Relaxed structures: Sc3InN4

In Sc3InN4, one N atom in 16 (next to 6 Sc) was replaced by C or O. All runs used one cell of 32 atoms, in which the atoms and the lattice relaxed.

Sc3InN4 (P4/mmm), relaxed in PBE (VASP):
{"group": "P4/mmm", "cell": {"a": 3.225, "c": 9.183}, "sites": [["In", "1d", 0.5, 0.5, 0.5], ["N", "1a", 0, 0, 0], ["N", "1b", 0, 0, 0.5], ["N", "2h", 0.5, 0.5, 0.2411], ["Sc", "1c", 0.5, 0.5, 0], ["Sc", "2g", 0, 0, 0.2456]]}

C substituting for N (next to 6 Sc) in Sc3InN4 (P4/mmm), 1 in 16, spin-polarized, relaxed in PBE (VASP):
{"group": "I4/mmm", "cell": {"a": 6.467, "c": 18.403}, "sites": [["C", "2a", 0, 0, 0], ["In", "8f", 0.25, 0.25, 0.25], ["N", "2b", 0, 0, 0.5], ["N", "4c", 0, 0.5, 0], ["N", "4d", 0, 0.5, 0.25], ["N", "4e", 0, 0, 0.25], ["N", "16m", 0.249, 0.249, 0.3788], ["Sc", "4e", 0, 0, 0.1239], ["Sc", "4e", 0, 0, 0.3767], ["Sc", "8g", 0, 0.5, 0.1225], ["Sc", "8h", 0.2488, 0.2488, 0.5]]}

O substituting for N (next to 6 Sc) in Sc3InN4 (P4/mmm), 1 in 16, relaxed in PBE (VASP):
{"group": "I4/mmm", "cell": {"a": 6.439, "c": 18.381}, "sites": [["In", "8f", 0.25, 0.25, 0.25], ["N", "2b", 0, 0, 0.5], ["N", "4c", 0, 0.5, 0], ["N", "4d", 0, 0.5, 0.25], ["N", "4e", 0, 0, 0.2495], ["N", "16m", 0.249, 0.249, 0.1203], ["O", "2a", 0, 0, 0], ["Sc", "4e", 0, 0, 0.1258], ["Sc", "4e", 0, 0, 0.3765], ["Sc", "8g", 0, 0.5, 0.1223], ["Sc", "8h", 0.2462, 0.2462, 0.5]]}

O substituting for N (next to 6 Sc) in Sc3InN4 (P4/mmm), 1 in 16, relaxed in r2SCAN (VASP):
{"group": "I4/mmm", "cell": {"a": 6.415, "c": 18.295}, "sites": [["In", "8f", 0.25, 0.25, 0.25], ["N", "2b", 0, 0, 0.5], ["N", "4c", 0, 0.5, 0], ["N", "4d", 0, 0.5, 0.25], ["N", "4e", 0, 0, 0.2496], ["N", "16m", 0.2489, 0.2489, 0.1209], ["O", "2a", 0, 0, 0], ["Sc", "4e", 0, 0, 0.126], ["Sc", "4e", 0, 0, 0.3762], ["Sc", "8g", 0, 0.5, 0.1227], ["Sc", "8h", 0.2464, 0.2464, 0.5]]}
